Relaxed structures: H2InCrO4

In H2InCrO4, one In atom in 4 was replaced by Sn or Hg. All runs used one cell of 32 atoms, in which the atoms and the lattice relaxed.

Sn substituting for In in H2InCrO4 (Pm), 1 in 4, spin-polarized, relaxed in PBE (VASP):
32
Lattice="-4.5203 0 -5.1654 4.5419 0 -5.185 4.5311 -6.3455 -0.0098" pbc="T T T"
O -0.142 -0.042 -8.65
H 3.607 -3.151 -7.955
In 1.255 -1.593 -7.855
H -0.924 -0.022 -7.945
In 1.269 -4.759 -7.849
O 2.447 -3.172 -7.02
O -2.084 -0.001 -7.011
O 2.446 -0.006 -7.015
O 0.002 -4.759 -5.915
O 4.532 -4.759 -5.877
O 0.011 -1.585 -5.91
O 4.542 -1.587 -5.92
H 0.86 -4.759 -5.355
H 0.882 -1.59 -5.352
H 5.413 -1.583 -5.361
H 5.415 -4.759 -5.33
Cr 3.341 -3.169 -5.255
Cr 3.335 -0.011 -5.251
Cr -1.196 -3.161 -5.241
Cr -1.19 -0.004 -5.245
O 2.278 -4.759 -4.606
O 6.799 -4.759 -4.622
O -2.269 -1.58 -4.609
O 2.263 -1.593 -4.619
O 4.415 -6.34 -3.466
O 4.415 -3.178 -3.466
O -0.153 -3.13 -3.474
H 3.635 -3.17 -2.783
H -0.896 -0.002 -2.773
Sn 1.269 -4.759 -2.672
In 1.245 -1.58 -2.68
O 2.436 -3.167 -1.84

Hg substituting for In in H2InCrO4 (Pm), 1 in 4, spin-polarized, relaxed in PBE (VASP):
32
Lattice="-4.5094 0 -5.1556 4.581 0 -5.2186 4.5452 -6.305 -0.0315" pbc="T T T"
O -0.146 -0.117 -8.696
H 3.647 -3.094 -8.015
H -0.898 -0.059 -7.984
In 1.298 -4.729 -7.877
In 1.284 -1.565 -7.878
O 2.478 -3.15 -7.045
O 2.592 -0.112 -7.013
O -2.067 -0.002 -7.014
O 0.02 -4.729 -5.91
O 4.55 -4.729 -5.862
O 0.044 -1.553 -5.909
O 4.589 -1.6 -5.94
H 0.885 -4.729 -5.362
H 5.449 -4.729 -5.371
H 0.919 -1.564 -5.355
H 5.464 -1.588 -5.387
Cr 3.369 -6.28 -5.284
Cr 3.369 -3.178 -5.284
Cr -1.176 -3.126 -5.253
Cr 3.369 -0.027 -5.285
O 2.341 -4.729 -4.763
O 6.876 -4.729 -4.674
O -2.251 -1.557 -4.607
O 2.294 -1.595 -4.639
O 4.43 -6.291 -3.494
O 4.43 -3.167 -3.494
O -0.181 -3.035 -3.509
H 3.646 -3.126 -2.777
Hg 1.271 -4.729 -2.683
In 1.249 -1.588 -2.691
H -0.899 -0.026 -2.745
O 2.556 -3.04 -1.826
